Relaxed structures: Ba5V5O14

In Ba5V5O14, one V atom in 5 (site 2 of 3) was replaced by Ti or Nb. All runs used one cell of 24 atoms, in which the atoms and the lattice relaxed.

Ti substituting for V (site 2 of 3) in Ba5V5O14 (P-3m1), 1 in 5, spin-polarized, relaxed in r2SCAN:
24
Lattice="5.7728 0 0 -2.8864 4.9994 0 0 0 12.0892" pbc="T T T"
Ba 0 0 0.006
O 0 3.333 0.077
V 2.886 1.666 1.58
O 1.423 0.822 2.309
O 4.35 0.822 2.309
O 2.886 3.356 2.309
Ba 0 3.333 2.804
Ti 0 0 3.478
O 0 1.502 4.756
O -1.586 4.248 4.756
O 1.586 4.248 4.756
Ba 2.886 1.666 5.158
V 0 0 6.102
Ba 0 3.333 6.909
O 1.322 0.763 7.315
O 4.451 0.763 7.315
O 2.886 3.473 7.315
V 0 0 8.603
Ba 2.886 1.666 9.258
O 0 1.688 9.827
O -1.425 4.155 9.827
O 1.425 4.155 9.827
V 0 3.333 10.477
O 2.886 1.666 11.953

Ti substituting for V (site 2 of 3) in Ba5V5O14 (P-3m1), 1 in 5, spin-polarized, relaxed in PBEsol (doubtful):
24
Lattice="5.7351 0 0 -2.8676 4.9668 0 0 0 11.8428" pbc="T T T"
O 0 3.311 0.095
V 2.868 1.656 1.565
O 1.425 0.823 2.275
O 4.31 0.823 2.275
O 2.868 3.321 2.275
Ba 0 3.311 2.757
Ti 0 0 3.474
O 0 1.532 4.714
O -1.541 4.201 4.714
O 1.541 4.201 4.714
Ba 2.868 1.656 5.054
V 0 0 5.976
Ba 0 3.311 6.778
O 1.328 0.767 7.138
O 4.407 0.767 7.138
O 2.868 3.433 7.138
V 0 0 8.371
Ba 2.868 1.656 9.073
O 0 1.658 9.579
O -1.431 4.138 9.579
O 1.431 4.138 9.579
V 0 3.311 10.24
O 2.868 1.656 11.704
Ba 0 0 11.832

Nb substituting for V (site 2 of 3) in Ba5V5O14 (P-3m1), 1 in 5, spin-polarized, relaxed in r2SCAN:
24
Lattice="5.8305 0 0 -2.9153 5.0494 0 0 0 12.0159" pbc="T T T"
O 0 3.366 0.078
V 2.915 1.683 1.533
O 1.435 0.828 2.338
O 4.396 0.828 2.338
O 2.915 3.393 2.338
Ba 0 3.366 2.753
Nb 0 0 3.516
O 0 1.578 4.776
O -1.548 4.26 4.776
O 1.548 4.26 4.776
Ba 2.915 1.683 5.168
V 0 0 6.073
Ba 0 3.366 6.908
O 1.336 0.771 7.235
O 4.495 0.771 7.235
O 2.915 3.507 7.235
V 0 0 8.517
Ba 2.915 1.683 9.196
O 0 1.712 9.74
O -1.433 4.193 9.74
O 1.433 4.193 9.74
V 0 3.366 10.395
O 2.915 1.683 11.821
Ba 0 0 11.973

Nb substituting for V (site 2 of 3) in Ba5V5O14 (P-3m1), 1 in 5, spin-polarized, relaxed in PBEsol:
24
Lattice="5.7703 0 0 -2.8851 4.9972 0 0 0 11.9066" pbc="T T T"
O 0 3.331 0.099
V 2.885 1.666 1.52
O 1.441 0.832 2.282
O 4.329 0.832 2.282
O 2.885 3.333 2.282
Ba 0 3.331 2.746
Nb 0 0 3.476
O 0 1.578 4.75
O -1.518 4.208 4.75
O 1.518 4.208 4.75
Ba 2.885 1.666 5.145
V 0 0 6.003
Ba 0 3.331 6.846
O 1.325 0.765 7.19
O 4.445 0.765 7.19
O 2.885 3.467 7.19
V 0 0 8.443
Ba 2.885 1.666 9.109
O 0 1.671 9.638
O -1.438 4.162 9.638
O 1.438 4.162 9.638
V 0 3.331 10.3
O 2.885 1.666 11.72
Ba 0 0 11.848
